Relaxed structures: CaLa2CrO6

In CaLa2CrO6, every La atom was replaced by Y or Lu. Each began in the structure of CaLa2CrO6, and the atoms and the lattice relaxed within its symmetry.

CaLa2CrO6 (R-3), spin-polarized, relaxed in PBEsol (GPAW):
{"group": "R-3", "cell": {"a": 5.783, "c": 13.39}, "sites": [["Ca", "3b", 0, 0, 0.5], ["Cr", "3a", 0, 0, 0], ["La", "6c", 0, 0, 0.2404], ["O", "18f", 0.0392, 0.6118, 0.7488]]}

CaLa2CrO6 (R-3), spin-polarized, relaxed in PBEsol+U (VASP):
{"group": "R-3", "cell": {"a": 5.789, "c": 13.429}, "sites": [["Ca", "3b", 0, 0, 0.5], ["Cr", "3a", 0, 0, 0], ["La", "6c", 0, 0, 0.2407], ["O", "18f", 0.0372, 0.6134, 0.7493]]}

CaLa2CrO6 (R-3), spin-polarized, relaxed in revPBE (SIESTA):
{"group": "R-3", "cell": {"a": 5.885, "c": 13.728}, "sites": [["Ca", "3b", 0, 0, 0.5], ["Cr", "3a", 0, 0, 0], ["La", "6c", 0, 0, 0.2389], ["O", "18f", 0.0404, 0.6131, 0.7487]]}

CaY2CrO6 (R-3), spin-polarized, relaxed in PBEsol+U (VASP):
{"group": "R-3", "cell": {"a": 5.698, "c": 13.418}, "sites": [["Ca", "3b", 0, 0, 0.5], ["Cr", "3a", 0, 0, 0], ["O", "18f", 0.0236, 0.7391, 0.0862], ["Y", "6c", 0, 0, 0.2213]]}

CaY2CrO6 (R-3), spin-polarized, relaxed in revPBE (SIESTA):
{"group": "R-3", "cell": {"a": 5.785, "c": 13.713}, "sites": [["Ca", "3b", 0, 0, 0.5], ["Cr", "3a", 0, 0, 0], ["O", "18f", 0.0207, 0.74, 0.0853], ["Y", "6c", 0, 0, 0.2196]]}

CaLu2CrO6 (R-3), spin-polarized, relaxed in revPBE (SIESTA):
{"group": "R-3", "cell": {"a": 5.737, "c": 13.825}, "sites": [["Ca", "3b", 0, 0, 0.5], ["Cr", "3a", 0, 0, 0], ["Lu", "6c", 0, 0, 0.2139], ["O", "18f", 0.0119, 0.734, 0.0855]]}

CaLu2CrO6 (R-3), held on the lattice of CaLa2CrO6, spin-polarized, relaxed in PBEsol (GPAW):
{"group": "R-3", "cell": {"a": 5.783, "c": 13.39}, "sites": [["Ca", "3b", 0, 0, 0.5], ["Cr", "3a", 0, 0, 0], ["Lu", "6c", 0, 0, 0.2136], ["O", "18f", 0.0091, 0.7346, 0.0864]]}

CaLu2CrO6 (R-3), held on the lattice of CaLa2CrO6, spin-polarized, relaxed in revPBE (SIESTA):
{"group": "R-3", "cell": {"a": 5.887, "c": 13.725}, "sites": [["Ca", "3b", 0, 0, 0.5], ["Cr", "3a", 0, 0, 0], ["Lu", "6c", 0, 0, 0.2126], ["O", "18f", 0.0077, 0.7345, 0.0862]]}
